CuAl2SeTe3 (P1)

This crystal was modelled from ZnAl2SeTe3 (P1) by replacing Zn by Cu.

The DFT code relaxed the cell in PBEsol, with the DFT code's soft PAW datasets, plane waves to 420 eV, Gaussian smearing of 0.1 eV. A copy was also relaxed with the hybrid HSE06, the machine-learned potential MACE-MPA-0 and r2SCAN.

Computing times, on virtual CPUs of a shared AMD EPYC server
Method | k-points | One run
PBEsol | 7×7×6 | 2 min on 1 CPU
r2SCAN | 7×7×6 | 2.3 min on 1 CPU
HSE06 | 7×7×6 | 1.8 min on 8 CPUs
MACE-MPA-0 | n/a | under 1 s on 1 CPU
One run is the wall time to compute the 7-atom cell from scratch, at fixed geometry with those k-points, plus any analysis of its bands, orbitals and charges, which differs between methods.

HSE06 tends to make a metal's bands too wide and its moments too large, so a GGA is often nearer to measurement. The density of states is a broadened average over interpolated bands, and can be 20% or more from the value at the Fermi level itself.

Property | PBEsol | HSE06 | MACE-MPA-0 | r2SCAN
Formation energy (eV/atom) | −0.338 | −0.484 | −0.427 | −0.475
Volume per atom (Å³) | 26.93 | 28.03 | 29.11 | 28.16
Bulk modulus (GPa) | n/a | n/a | 25 | 35
Density of states at E_F (states/eV per atom) | 0.61 | 0.38 | n/a | 0.70
Shear modulus (GPa) | n/a | n/a | 11 | 12
Debye temperature from elasticity (K) | n/a | n/a | 166 | 175
Highest phonon at Γ (cm⁻¹) | 341 | n/a | 315 | 346

It has no band gap in PBEsol. It has none in HSE06 either.

At 0 K, PBEsol finds no imaginary vibration at the zone centre.

The crystal is triclinic (P1). Its primitive cell in JSON:
{"lattice_angstrom": [[-2.183, 5.2566, 0.0338], [-2.4272, -1.169, 5.1345], [6.9335, 0.1374, -0.0264]], "species": ["Al", "Al", "Cu", "Se", "Te", "Te", "Te"], "fractional": [[0.241, 0.7185, 0.4809], [0.4785, 0.4853, 0.0014], [0.0027, 0.0128, 0.0041], [0.3808, 0.3505, 0.2524], [0.075, 0.584, 0.7346], [0.6395, 0.1139, 0.7271], [0.8622, 0.8975, 0.2662]]}